Relaxed structures: Ti7VC2N6

One point defect at a time was put into Ti7VC2N6: Ti vacancy (site 6 of 7); Ti vacancy (site 7 of 7). The perfect cell has 32 atoms. Its lattice was held, and the atoms relaxed.

Ti7VC2N6 (P1), relaxed in r2SCAN:
32
Lattice="0 5.9831 0 0.457 2.9915 -5.1669 -9.8446 -1.4958 0.0012" pbc="T T T"
N -9.382 1.496 -5.162
N -9.382 4.487 -5.162
V -5.652 4.488 -4.852
V -5.652 7.479 -4.852
N -2.038 4.488 -4.515
N -2.038 7.479 -4.515
Ti -8.221 2.992 -4.214
Ti -8.221 5.983 -4.214
C -4.614 2.992 -3.898
C -4.614 5.983 -3.898
Ti -0.895 2.991 -3.551
Ti -0.895 5.983 -3.551
N -7.12 1.495 -3.235
N -7.12 4.487 -3.235
Ti -3.486 1.496 -2.909
Ti -3.486 4.487 -2.909
N -9.605 2.992 -2.583
N -9.605 5.983 -2.583
Ti -5.976 2.992 -2.25
Ti -5.976 5.984 -2.25
N -2.262 2.992 -1.939
N -2.262 5.983 -1.939
Ti -8.492 1.496 -1.601
Ti -8.492 4.487 -1.601
C -4.828 1.496 -1.277
C -4.828 4.487 -1.277
Ti -1.123 1.495 -0.962
Ti -1.123 4.487 -0.962
N -7.341 0 -0.64
N -7.341 2.991 -0.64
Ti -3.682 0 -0.321
Ti -3.682 2.991 -0.321

Ti7VC2N6 (P1), relaxed in PBEsol:
32
Lattice="0 5.9428 0 0.4533 2.9714 -5.1308 -9.773 -1.4857 0.0004" pbc="T T T"
N -9.313 1.485 -5.127
N -9.313 4.457 -5.127
V -5.626 4.458 -4.819
V -5.626 7.429 -4.819
N -2.028 4.457 -4.483
N -2.028 7.429 -4.483
Ti -8.167 2.971 -4.183
Ti -8.167 5.943 -4.183
C -4.582 2.971 -3.873
C -4.582 5.943 -3.873
Ti -0.889 2.971 -3.527
Ti -0.889 5.942 -3.527
N -7.062 1.485 -3.216
N -7.062 4.457 -3.216
Ti -3.453 1.486 -2.889
Ti -3.453 4.457 -2.889
N -9.534 2.972 -2.565
N -9.534 5.943 -2.565
Ti -5.935 2.972 -2.236
Ti -5.935 5.943 -2.236
N -2.252 2.971 -1.926
N -2.252 5.943 -1.926
Ti -8.426 1.486 -1.591
Ti -8.426 4.457 -1.591
C -4.795 1.486 -1.266
C -4.795 4.457 -1.266
Ti -1.115 1.485 -0.956
Ti -1.115 4.457 -0.956
N -7.28 0 -0.632
N -7.28 2.971 -0.632
Ti -3.648 0 -0.319
Ti -3.648 2.971 -0.319

A neutral Ti vacancy (site 6 of 7) in Ti7VC2N6 (P1), 32-atom cell, relaxed in r2SCAN:
31
Lattice="0 5.9831 0 0.457 2.9915 -5.1669 -9.8446 -1.4958 0.0012" pbc="T T T"
N 0.443 5.982 -5.165
V -5.584 4.563 -4.88
V -5.581 7.396 -4.878
N -1.973 4.431 -4.479
N -1.97 7.536 -4.476
Ti -8.203 2.996 -4.215
Ti -8.227 5.978 -4.21
C -4.611 2.989 -3.913
C -4.613 5.983 -3.889
Ti -0.975 5.982 -3.597
Ti -0.861 2.997 -3.541
N -7.128 1.495 -3.233
N -7.125 4.487 -3.234
Ti -3.478 1.49 -2.907
Ti -3.477 4.492 -2.907
N -9.615 3.007 -2.577
N -9.609 5.971 -2.57
Ti -5.939 2.991 -2.235
Ti -6.048 5.98 -2.243
N -2.192 2.991 -1.991
N -2.284 5.984 -1.936
Ti -8.486 1.513 -1.592
Ti -8.505 4.474 -1.606
C -4.855 1.477 -1.274
C -4.852 4.503 -1.274
Ti -1.213 1.534 -0.952
Ti -1.209 4.453 -0.949
N -7.351 0 -0.643
N -7.325 2.993 -0.637
Ti -3.685 -0.001 -0.315
N -9.84 4.489 -0.012

A neutral Ti vacancy (site 6 of 7) in Ti7VC2N6 (P1), 32-atom cell, relaxed in PBEsol:
31
Lattice="0 5.9428 0 0.4533 2.9714 -5.1308 -9.773 -1.4857 0.0004" pbc="T T T"
N 0.44 5.942 -5.129
V -5.568 4.51 -4.844
V -5.567 7.37 -4.843
N -1.975 4.408 -4.453
N -1.973 7.478 -4.451
Ti -8.149 2.975 -4.18
Ti -8.172 5.939 -4.179
C -4.578 2.97 -3.883
C -4.577 5.942 -3.878
Ti -0.963 5.942 -3.567
Ti -0.853 2.975 -3.517
N -7.066 1.485 -3.214
N -7.063 4.457 -3.214
Ti -3.444 1.483 -2.888
Ti -3.443 4.459 -2.888
N -9.545 2.985 -2.559
N -9.542 5.931 -2.553
Ti -5.907 2.971 -2.22
Ti -5.994 5.941 -2.237
N -2.193 2.971 -1.971
N -2.272 5.944 -1.924
Ti -8.423 1.497 -1.586
Ti -8.441 4.448 -1.596
C -4.812 1.477 -1.258
C -4.809 4.464 -1.257
Ti -1.197 1.521 -0.948
Ti -1.196 4.425 -0.946
N -7.282 0 -0.634
N -7.264 2.973 -0.628
Ti -3.644 -0.001 -0.312
N -9.77 4.459 -0.012

A neutral Ti vacancy (site 7 of 7) in Ti7VC2N6 (P1), 32-atom cell, relaxed in r2SCAN:
31
Lattice="0 5.9831 0 0.457 2.9915 -5.1669 -9.8446 -1.4958 0.0012" pbc="T T T"
V -5.621 4.438 -4.892
V -5.616 7.531 -4.89
N -2.038 4.49 -4.509
N -2.035 7.478 -4.511
Ti -8.273 5.979 -4.209
Ti -8.135 2.99 -4.139
C -4.618 2.992 -3.931
C -4.627 5.985 -3.918
Ti -0.903 2.997 -3.533
Ti -0.935 5.98 -3.538
N -7.182 1.44 -3.271
N -7.182 4.541 -3.269
Ti -3.532 1.517 -2.898
Ti -3.532 4.468 -2.9
N -9.61 0 -2.56
N -9.585 2.991 -2.575
Ti -5.979 5.984 -2.273
N -2.277 2.992 -1.935
N -2.272 5.984 -1.937
Ti -8.385 1.535 -1.614
Ti -8.386 4.442 -1.612
C -4.836 1.473 -1.251
C -4.835 4.512 -1.25
Ti -1.111 1.503 -0.959
Ti -1.131 4.479 -0.972
N -7.31 -0.002 -0.638
N -7.421 2.992 -0.586
Ti -3.602 0.002 -0.319
Ti -3.728 2.992 -0.341
N -9.838 -1.483 -0.001
N -9.833 1.481 0

A neutral Ti vacancy (site 7 of 7) in Ti7VC2N6 (P1), 32-atom cell, relaxed in PBEsol:
31
Lattice="0 5.9428 0 0.4533 2.9714 -5.1308 -9.773 -1.4857 0.0004" pbc="T T T"
V -5.604 4.425 -4.853
V -5.601 7.462 -4.851
N -2.031 4.458 -4.479
N -2.028 7.428 -4.48
Ti -8.217 5.94 -4.177
Ti -8.087 2.971 -4.119
C -4.599 2.972 -3.894
C -4.591 5.944 -3.887
Ti -0.896 2.977 -3.512
Ti -0.924 5.94 -3.516
N -7.108 1.438 -3.247
N -7.108 4.503 -3.246
Ti -3.494 1.504 -2.879
Ti -3.495 4.44 -2.88
N -9.515 2.971 -2.559
N -9.534 0 -2.545
Ti -5.942 5.943 -2.258
N -2.266 2.972 -1.923
N -2.263 5.943 -1.923
Ti -8.327 1.525 -1.604
Ti -8.329 4.414 -1.603
C -4.811 1.474 -1.246
C -4.809 4.47 -1.246
Ti -1.101 1.49 -0.954
Ti -1.12 4.451 -0.965
N -7.253 -0.001 -0.633
N -7.335 2.972 -0.586
Ti -3.587 0.001 -0.316
Ti -3.686 2.972 -0.336
N -9.761 -1.473 -0.002
N -9.757 1.472 -0.001
